Relaxed structures: Mg2CdZnSe4

One point defect at a time was put into Mg2CdZnSe4: Se vacancy (next to 1 Cd, 2 Mg and 1 Zn); Cd interstitial. The perfect cell has 32 atoms. Its lattice was held, and the atoms relaxed.

A neutral Se vacancy (next to 1 Cd, 2 Mg and 1 Zn) in Mg2CdZnSe4 (Cm), 32-atom cell, relaxed in HSE06:
31
Lattice="0 -8.4027 0 3.3993 -4.2014 -6.4347 12.0957 4.2014 6.4528" pbc="T T T"
Se 5.07 -10.503 -4.095
Se 5.1 -6.302 -4.147
Cd 8.806 -2.101 -3.157
Mg 5.273 -8.38 -2.613
Mg 5.273 -4.224 -2.613
Cd 1.218 -8.372 -2.06
Cd 1.218 -4.232 -2.06
Cd 8.897 -6.302 -1.994
Se 7.57 -8.509 -1.519
Se 7.57 -4.095 -1.519
Se 11.076 -2.101 -0.949
Se 11.246 -6.302 -0.785
Se 3.524 -8.347 -0.669
Se 3.524 -4.257 -0.669
Zn 11.335 -4.12 0.504
Zn 11.335 -0.082 0.504
Zn 3.563 -2.101 0.629
Zn 3.704 -6.302 0.852
Mg 7.248 -4.033 0.979
Mg 7.248 -0.168 0.979
Mg 14.86 -6.302 1.116
Mg 14.894 -2.101 1.097
Se 13.538 -4.183 1.74
Se 13.538 -0.019 1.74
Se 5.796 -2.101 1.768
Se 9.47 -4.217 2.228
Se 9.47 0.016 2.228
Mg 9.601 -2.101 3.734
Mg 9.619 2.101 3.794
Se 11.827 -2.101 5.028
Se 11.89 2.101 5.014

A neutral Se vacancy (next to 1 Cd, 2 Mg and 1 Zn) in Mg2CdZnSe4 (Cm), 32-atom cell, relaxed in PBEsol:
31
Lattice="0 -8.3377 0 3.3722 -4.1688 -6.3899 12.0174 4.1688 6.4176" pbc="T T T"
Se 5.048 -10.422 -4.077
Se 5.063 -6.253 -4.124
Cd 8.787 -2.084 -3.133
Mg 5.256 -8.314 -2.587
Mg 5.256 -4.192 -2.587
Cd 1.237 -8.295 -2.043
Cd 8.827 -6.253 -1.961
Cd 1.237 -4.212 -2.043
Se 7.553 -8.475 -1.506
Se 7.553 -4.032 -1.506
Se 10.977 -2.084 -0.948
Se 11.166 -6.253 -0.766
Se 3.514 -8.278 -0.637
Se 3.514 -4.228 -0.637
Zn 11.236 -4.089 0.498
Zn 11.236 -0.08 0.498
Zn 3.54 -2.084 0.641
Zn 3.696 -6.253 0.867
Mg 7.14 -4.06 0.996
Mg 7.14 -0.109 0.996
Mg 14.751 -6.253 1.112
Mg 14.785 -2.084 1.093
Se 13.414 -4.148 1.734
Se 13.414 -0.021 1.734
Se 5.732 -2.084 1.778
Se 9.4 -4.195 2.195
Se 9.4 0.026 2.195
Mg 9.528 -2.084 3.691
Mg 9.574 2.084 3.775
Se 11.754 -2.084 4.987
Se 11.85 2.084 4.978

A neutral Se vacancy (next to 1 Cd, 2 Mg and 1 Zn) in Mg2CdZnSe4 (Cm), 32-atom cell, relaxed in r2SCAN:
31
Lattice="0 -8.3743 0 3.386 -4.1871 -6.4162 12.082 4.1871 6.4519" pbc="T T T"
Se 5.05 -10.468 -4.08
Se 5.085 -6.281 -4.132
Cd 8.762 -2.094 -3.188
Mg 5.261 -8.352 -2.596
Mg 5.261 -4.21 -2.596
Cd 1.228 -8.341 -2.05
Cd 1.228 -4.221 -2.05
Cd 8.888 -6.281 -1.974
Se 7.561 -8.49 -1.514
Se 7.561 -4.071 -1.514
Se 11.048 -2.094 -0.933
Se 11.231 -6.281 -0.762
Se 3.521 -8.315 -0.645
Se 3.521 -4.246 -0.645
Zn 11.313 -4.101 0.513
Zn 11.313 -0.086 0.513
Zn 3.555 -2.094 0.637
Zn 3.712 -6.281 0.879
Mg 7.239 -4.016 0.981
Mg 7.239 -0.171 0.981
Mg 14.83 -6.281 1.131
Mg 14.868 -2.094 1.111
Se 13.503 -4.167 1.747
Se 13.503 -0.021 1.747
Se 5.778 -2.094 1.77
Se 9.457 -4.205 2.227
Se 9.457 0.017 2.227
Mg 9.593 -2.094 3.734
Mg 9.611 2.094 3.798
Se 11.81 -2.094 5.03
Se 11.879 2.094 5.015

A neutral Cd interstitial in Mg2CdZnSe4 (Cm), 32-atom cell, relaxed in HSE06:
33
Lattice="0 -8.4027 0 3.3993 -4.2014 -6.4347 12.0957 4.2014 6.4528" pbc="T T T"
Se 5.295 -10.503 -4.275
Se 5.09 -6.302 -4.254
Mg 5.285 -8.378 -2.733
Mg 5.285 -4.226 -2.733
Cd 2.948 -2.101 -2.47
Cd 8.942 -6.302 -2.109
Cd 8.876 -2.101 -2.089
Se 7.486 -8.383 -1.464
Se 7.486 -4.221 -1.464
Se 11.185 -2.101 -0.851
Se 11.223 -6.302 -0.811
Se 3.525 -8.302 -0.74
Se 3.525 -4.302 -0.74
Zn 11.319 -4.173 0.531
Zn 11.319 -0.029 0.531
Zn 3.62 -2.101 0.607
Zn 3.853 -6.302 0.69
Mg 14.854 -2.101 1.024
Mg 7.199 -4.168 1.054
Mg 7.199 -0.034 1.054
Mg 14.89 -6.302 1.155
Se 13.503 -4.158 1.656
Se 5.832 -2.101 1.699
Se 13.503 -0.043 1.656
Se 6.025 -6.302 1.778
Se 9.488 -4.177 2.217
Se 9.488 -0.025 2.217
Mg 9.592 -2.101 3.73
Mg 9.541 2.101 3.679
Cd 13.173 -4.139 4.31
Cd 13.173 -0.062 4.31
Se 11.747 2.101 4.956
Se 11.777 -2.101 5.063

A neutral Cd interstitial in Mg2CdZnSe4 (Cm), 32-atom cell, relaxed in PBEsol:
33
Lattice="0 -8.3377 0 3.3722 -4.1688 -6.3899 12.0174 4.1688 6.4176" pbc="T T T"
Mg 2.786 -10.422 -5.277
Se 5.255 -10.422 -4.264
Se 5.054 -6.253 -4.25
Mg 5.229 -8.315 -2.723
Mg 5.229 -4.192 -2.723
Cd 2.94 -2.084 -2.449
Cd 8.894 -6.253 -2.09
Cd 8.822 -2.084 -2.039
Se 7.433 -8.313 -1.464
Se 7.433 -4.194 -1.464
Se 11.15 -6.253 -0.785
Se 11.118 -2.084 -0.815
Se 3.495 -8.225 -0.717
Se 3.495 -4.281 -0.717
Zn 11.248 -4.145 0.538
Zn 11.248 -0.024 0.538
Zn 3.578 -2.084 0.571
Zn 3.846 -6.253 0.706
Mg 7.14 -4.128 1.043
Mg 14.74 -2.084 1.032
Mg 7.14 -0.041 1.043
Se 13.399 -4.144 1.675
Se 5.756 -2.084 1.688
Se 13.399 -0.025 1.675
Se 5.985 -6.253 1.799
Se 9.43 -4.144 2.187
Se 9.43 -0.025 2.187
Mg 9.471 2.084 3.649
Mg 9.527 -2.084 3.699
Cd 13.114 -4.113 4.317
Cd 13.114 -0.056 4.317
Se 11.677 2.084 4.923
Se 11.709 -2.084 5.017

A neutral Cd interstitial in Mg2CdZnSe4 (Cm), 32-atom cell, relaxed in r2SCAN:
33
Lattice="0 -8.3743 0 3.386 -4.1871 -6.4162 12.082 4.1871 6.4519" pbc="T T T"
Mg 2.783 -10.468 -5.275
Se 5.281 -10.468 -4.26
Se 5.075 -6.281 -4.248
Mg 5.274 -8.347 -2.722
Mg 5.274 -4.214 -2.722
Cd 2.939 -2.094 -2.454
Cd 8.939 -6.281 -2.096
Cd 8.86 -2.094 -2.071
Se 7.468 -8.351 -1.453
Se 7.468 -4.211 -1.453
Se 11.209 -6.281 -0.789
Se 11.164 -2.094 -0.832
Se 3.521 -8.271 -0.725
Se 3.521 -4.291 -0.725
Zn 11.296 -4.157 0.541
Zn 11.296 -0.03 0.541
Zn 3.61 -2.094 0.604
Zn 3.845 -6.281 0.699
Mg 14.826 -2.094 1.042
Mg 7.187 -4.153 1.059
Mg 7.187 -0.035 1.059
Se 13.468 -4.145 1.66
Se 5.811 -2.094 1.693
Se 13.468 -0.042 1.66
Se 6.008 -6.281 1.777
Se 9.474 -4.16 2.217
Se 9.474 -0.027 2.217
Mg 9.595 -2.094 3.736
Mg 9.529 2.094 3.677
Cd 13.169 -4.134 4.315
Cd 13.169 -0.054 4.315
Se 11.722 2.094 4.96
Se 11.772 -2.094 5.068
